FeCoPd (P3m1)

The starting structure is that of Co (Fm-3m), with 1/3 of the Co replaced by Fe and 1/3 of the Co replaced by Pd in one ordered arrangement.

The geometry is from PBEsol (VASP, 450 eV cutoff) under symmetry constraints. Values from the machine-learned potential MACE-MPA-0 follow a separate relaxation.

Computing times, on virtual CPUs of a shared Intel Xeon (Granite Rapids) server
Method | k-points | One run
PBEsol (VASP) | 16×16×6 | 2.2 min on 1 CPU
revTPSS (VASP) | 16×16×6 | 12 min on 2 CPUs
MACE-MPA-0 | n/a | under 1 s on 1 CPU
One run is the wall time to compute the 3-atom cell from scratch, at fixed geometry with those k-points, plus any analysis of its bands, orbitals and charges, which differs between methods.

A machine-learned potential finds that this structure, once disturbed, distorts and gains at least 17 meV per atom. The density of states is a broadened average over interpolated bands, and can be 20% or more from the value at the Fermi level itself. The Fermi velocity is from interpolated bands, which at times puts it 10 to 20% too low. Bulk FeCoPd was computed with parallel spins. At its relaxed geometry under PBEsol, the lower of two antiparallel starts ends about 25 meV per magnetic atom higher, and no other order was tried.

The crystal is trigonal (P3m1). Its primitive cell in fractional coordinates:
a, b, c = 2.632, 2.632, 6.174 Å; α, β, γ = 90°, 90°, 120°
Fe 0.6667 0.3333 0.6523
Co 0.3333 0.6667 0.3487
Pd 0 0 0.999

Property | PBEsol | MACE-MPA-0
Formation energy (eV/atom) | 0.099 | 0.076
Spin moment per atom (μB) | 1.56 | n/a
Volume per atom (Å³) | 12.35 | 13.08
Bulk modulus (GPa) | n/a | 155
Density of states at E_F (states/eV per atom) | 1.19 | n/a
Mean Fermi velocity (10⁵ m/s) | 2.4 | n/a

It has no band gap in PBEsol, and the states at the Fermi level are mainly Co d and Fe d.

At 0 K, MACE-MPA-0 finds no imaginary vibration in a supercell of 48 atoms. In PBEsol it is unstable against its elements.